Relaxed structures: Ag3PSe4

In Ag3PSe4, one P atom in 4 was replaced by Si, Mo or Sn. All runs used one cell of 32 atoms, in which the atoms and the lattice relaxed.

Si substituting for P in Ag3PSe4 (P-43n), 1 in 4, relaxed in r2SCAN:
{"group": "F23", "cell": {"a": 14.491}, "sites": [["Ag", "48h", 0.0002, 0.2488, 0.883], ["P", "4b", 0, 0, 0.5], ["P", "4c", 0.25, 0.25, 0.25], ["P", "4d", 0.25, 0.25, 0.75], ["Se", "16e", 0.089, 0.089, 0.411], ["Se", "16e", 0.0905, 0.0905, 0.9095], ["Se", "16e", 0.1611, 0.1611, 0.1611], ["Se", "16e", 0.1611, 0.1611, 0.6611], ["Si", "4a", 0, 0, 0]]}

Si substituting for P in Ag3PSe4 (P-43n), 1 in 4, relaxed in PBEsol:
{"group": "F23", "cell": {"a": 14.284}, "sites": [["Ag", "48h", 0.0003, 0.2491, 0.1161], ["P", "4b", 0, 0, 0.5], ["P", "4c", 0.25, 0.25, 0.25], ["P", "4d", 0.25, 0.25, 0.75], ["Se", "16e", 0.0907, 0.0907, 0.4093], ["Se", "16e", 0.092, 0.092, 0.908], ["Se", "16e", 0.1592, 0.1592, 0.1592], ["Se", "16e", 0.1593, 0.1593, 0.6593], ["Si", "4a", 0, 0, 0]]}

Mo substituting for P in Ag3PSe4 (P-43n), 1 in 4, spin-polarized, relaxed in r2SCAN:
{"group": "F23", "cell": {"a": 14.548}, "sites": [["Ag", "48h", 0, 0.2497, 0.3619], ["Mo", "4a", 0, 0, 0], ["P", "4b", 0, 0, 0.5], ["P", "4c", 0.25, 0.25, 0.25], ["P", "4d", 0.25, 0.25, 0.75], ["Se", "16e", 0.0887, 0.0887, 0.4113], ["Se", "16e", 0.0942, 0.0942, 0.9058], ["Se", "16e", 0.1612, 0.1612, 0.1612], ["Se", "16e", 0.1613, 0.1613, 0.6613]]}

Mo substituting for P in Ag3PSe4 (P-43n), 1 in 4, spin-polarized, relaxed in PBEsol:
{"group": "F23", "cell": {"a": 14.316}, "sites": [["Ag", "48h", 0.0005, 0.2492, 0.3576], ["Mo", "4a", 0, 0, 0], ["P", "4b", 0, 0, 0.5], ["P", "4c", 0.25, 0.25, 0.25], ["P", "4d", 0.25, 0.25, 0.75], ["Se", "16e", 0.091, 0.091, 0.409], ["Se", "16e", 0.095, 0.095, 0.905], ["Se", "16e", 0.1587, 0.1587, 0.1587], ["Se", "16e", 0.1594, 0.1594, 0.6594]]}

Sn substituting for P in Ag3PSe4 (P-43n), 1 in 4, relaxed in r2SCAN:
{"group": "F23", "cell": {"a": 14.597}, "sites": [["Ag", "48h", 0.0008, 0.2494, 0.3704], ["P", "4b", 0, 0, 0.5], ["P", "4c", 0.25, 0.25, 0.25], ["P", "4d", 0.25, 0.25, 0.75], ["Se", "16e", 0.0886, 0.0886, 0.4114], ["Se", "16e", 0.0992, 0.0992, 0.9008], ["Se", "16e", 0.1615, 0.1615, 0.6615], ["Se", "16e", 0.1616, 0.1616, 0.1616], ["Sn", "4a", 0, 0, 0]]}

Sn substituting for P in Ag3PSe4 (P-43n), 1 in 4, relaxed in PBEsol:
{"group": "F23", "cell": {"a": 14.374}, "sites": [["Ag", "48h", 0.0013, 0.2492, 0.3638], ["P", "4b", 0, 0, 0.5], ["P", "4c", 0.25, 0.25, 0.25], ["P", "4d", 0.25, 0.25, 0.75], ["Se", "16e", 0.0906, 0.0906, 0.4094], ["Se", "16e", 0.1011, 0.1011, 0.8989], ["Se", "16e", 0.1596, 0.1596, 0.6596], ["Se", "16e", 0.1597, 0.1597, 0.1597], ["Sn", "4a", 0, 0, 0]]}
